Relaxed structures: InP

In InP, one In atom in 16 was replaced by Ca, Y or Er. All runs used one cell of 32 atoms, in which the atoms and the lattice relaxed.

InP (Fm-3m), relaxed in HSE12 (our DFT code):
{"group": "Fm-3m", "cell": {"a": 5.466}, "sites": [["In", "4a", 0, 0, 0], ["P", "4b", 0, 0, 0.5]]}

Ca substituting for In in InP (Fm-3m), 1 in 16, relaxed in r2SCAN (our DFT code):
{"group": "Im-3m", "cell": {"a": 11.022}, "sites": [["Ca", "2a", 0, 0, 0], ["In", "6b", 0, 0, 0.5], ["In", "24h", 0, 0.2504, 0.2504], ["P", "8c", 0.25, 0.25, 0.25], ["P", "12d", 0, 0.25, 0.5], ["P", "12e", 0, 0, 0.2616]]}

Ca substituting for In in InP (Fm-3m), 1 in 16, relaxed in PBEsol (our DFT code):
{"group": "Im-3m", "cell": {"a": 10.944}, "sites": [["Ca", "2a", 0, 0, 0], ["In", "6b", 0, 0, 0.5], ["In", "24h", 0, 0.2502, 0.2502], ["P", "8c", 0.25, 0.25, 0.25], ["P", "12d", 0, 0.25, 0.5], ["P", "12e", 0, 0, 0.2613]]}

Ca substituting for In in InP (Fm-3m), 1 in 16, relaxed in GAM (VASP):
{"group": "Im-3m", "cell": {"a": 11.185}, "sites": [["Ca", "2a", 0, 0, 0], ["In", "6b", 0, 0, 0.5], ["In", "24h", 0, 0.2508, 0.2508], ["P", "8c", 0.25, 0.25, 0.25], ["P", "12d", 0, 0.25, 0.5], ["P", "12e", 0, 0, 0.2623]]}

Ca substituting for In in InP (Fm-3m), 1 in 16, relaxed in r2SCAN+SOC (our DFT code):
{"group": "Im-3m", "cell": {"a": 11.018}, "sites": [["Ca", "2a", 0, 0, 0], ["In", "6b", 0, 0, 0.5], ["In", "24h", 0, 0.2504, 0.2504], ["P", "8c", 0.25, 0.25, 0.25], ["P", "12d", 0, 0.25, 0.5], ["P", "12e", 0, 0, 0.2617]]}

Ca substituting for In in InP (Fm-3m), 1 in 16, relaxed in HSE12 (our DFT code):
{"group": "Im-3m", "cell": {"a": 10.968}, "sites": [["Ca", "2a", 0, 0, 0], ["In", "6b", 0, 0, 0.5], ["In", "24h", 0, 0.2504, 0.2504], ["P", "8c", 0.25, 0.25, 0.25], ["P", "12d", 0, 0.25, 0.5], ["P", "12e", 0, 0, 0.2623]]}

Ca substituting for In in InP (Fm-3m), 1 in 16, relaxed in HSE06 (our DFT code):
{"group": "Im-3m", "cell": {"a": 10.993}, "sites": [["Ca", "2a", 0, 0, 0], ["In", "6b", 0, 0, 0.5], ["In", "24h", 0, 0.2504, 0.2504], ["P", "8c", 0.25, 0.25, 0.25], ["P", "12d", 0, 0.25, 0.5], ["P", "12e", 0, 0, 0.2622]]}

Ca substituting for In in InP (Fm-3m), 1 in 16, relaxed in LDA (SIESTA):
{"group": "Im-3m", "cell": {"a": 10.927}, "sites": [["Ca", "2a", 0, 0, 0], ["In", "6b", 0, 0, 0.5], ["In", "24h", 0, 0.25, 0.25], ["P", "8c", 0.25, 0.25, 0.25], ["P", "12d", 0, 0.25, 0.5], ["P", "12e", 0, 0, 0.2606]]}

Y substituting for In in InP (Fm-3m), 1 in 16, relaxed in r2SCAN (our DFT code):
{"group": "Im-3m", "cell": {"a": 11.016}, "sites": [["In", "6b", 0, 0, 0.5], ["In", "24h", 0, 0.2507, 0.2507], ["P", "8c", 0.25, 0.25, 0.25], ["P", "12d", 0, 0.25, 0.5], ["P", "12e", 0, 0, 0.2567], ["Y", "2a", 0, 0, 0]]}

Y substituting for In in InP (Fm-3m), 1 in 16, relaxed in PBEsol (our DFT code):
{"group": "Im-3m", "cell": {"a": 10.941}, "sites": [["In", "6b", 0, 0, 0.5], ["In", "24h", 0, 0.2505, 0.2505], ["P", "8c", 0.25, 0.25, 0.25], ["P", "12d", 0, 0.25, 0.5], ["P", "12e", 0, 0, 0.2561], ["Y", "2a", 0, 0, 0]]}

Y substituting for In in InP (Fm-3m), 1 in 16, relaxed in GAM (VASP):
{"group": "Im-3m", "cell": {"a": 11.171}, "sites": [["In", "6b", 0, 0, 0.5], ["In", "24h", 0, 0.2509, 0.2509], ["P", "8c", 0.25, 0.25, 0.25], ["P", "12d", 0, 0.25, 0.5], ["P", "12e", 0, 0, 0.2547], ["Y", "2a", 0, 0, 0]]}

Y substituting for In in InP (Fm-3m), 1 in 16, relaxed in r2SCAN+SOC (our DFT code):
{"group": "Im-3m", "cell": {"a": 11.013}, "sites": [["In", "6b", 0, 0, 0.5], ["In", "24h", 0, 0.2508, 0.2508], ["P", "8c", 0.25, 0.25, 0.25], ["P", "12d", 0, 0.25, 0.5], ["P", "12e", 0, 0, 0.2567], ["Y", "2a", 0, 0, 0]]}

Y substituting for In in InP (Fm-3m), 1 in 16, relaxed in HSE12 (our DFT code):
{"group": "Im-3m", "cell": {"a": 10.96}, "sites": [["In", "6b", 0, 0, 0.5], ["In", "24h", 0, 0.2508, 0.2508], ["P", "8c", 0.25, 0.25, 0.25], ["P", "12d", 0, 0.25, 0.5], ["P", "12e", 0, 0, 0.2573], ["Y", "2a", 0, 0, 0]]}

Y substituting for In in InP (Fm-3m), 1 in 16, relaxed in HSE06 (our DFT code):
{"group": "Im-3m", "cell": {"a": 10.984}, "sites": [["In", "6b", 0, 0, 0.5], ["In", "24h", 0, 0.2507, 0.2507], ["P", "8c", 0.25, 0.25, 0.25], ["P", "12d", 0, 0.25, 0.5], ["P", "12e", 0, 0, 0.2571], ["Y", "2a", 0, 0, 0]]}

Y substituting for In in InP (Fm-3m), 1 in 16, relaxed in LDA (SIESTA):
{"group": "Im-3m", "cell": {"a": 10.924}, "sites": [["In", "6b", 0, 0, 0.5], ["In", "24h", 0, 0.2502, 0.2502], ["P", "8c", 0.25, 0.25, 0.25], ["P", "12d", 0, 0.25, 0.5], ["P", "12e", 0, 0, 0.2553], ["Y", "2a", 0, 0, 0]]}
